Pb2AsTaO6 (Fm-3m)

This crystal was derived from Pb2TlTaO6 (Fm-3m; itself made from ScPb2TaO6 by substitution) by replacing Tl by Sc, then replacing Sc by As.

VASP relaxed the cell in PBE, with PBE PAW potentials (O, As, Ta_pv, Pb_d), a 520 eV cutoff, Gaussian smearing of 0.1 eV. A copy was also relaxed with the machine-learned potential SevenNet-l3i5.

Computing times, on virtual CPUs of a shared server
Method | k-points | One run
PBE (VASP) | 6×6×6 | 2.6 min on 1 CPU
SevenNet-l3i5 | n/a | under 1 s on 1 CPU
One run is the wall time to compute the 10-atom cell from scratch, at fixed geometry with those k-points, plus any analysis of its bands, orbitals and charges, which differs between methods.

A machine-learned potential finds that this structure, once disturbed, distorts and gains at least 141 meV per atom. Spin-orbit coupling is left out of the properties listed below, though the crystal holds Pb.

Cubic, Fm-3m (No. 225), with a = 8.259 Å
O 24e (0, 0, 0.258)
Ta 4b (0, 0, 1/2)
As 4a (0, 0, 0)
Pb 8c (1/4, 1/4, 1/4)

Ta has 6 O at 2.00 Å; As has 6 O at 2.13 Å.

Property | Method and value
Band gap (eV) | PBE gives 0.90
Formation energy (eV/atom) | PBE gives −1.619, SevenNet-l3i5 gives −1.589
Volume per atom (Å³) | PBE gives 14.08, SevenNet-l3i5 gives 14.10
Harmonic-mean electron mass (m_e) | PBE gives 0.310
Harmonic-mean hole mass (m_e) | PBE gives 0.32

In PBE the gap is indirect; the valence edge is mainly O p and As s; the conduction edge is mainly Pb p.

At 0 K, SevenNet-l3i5 finds it unstable, with imaginary vibration at the zone centre (down to 177i cm⁻¹).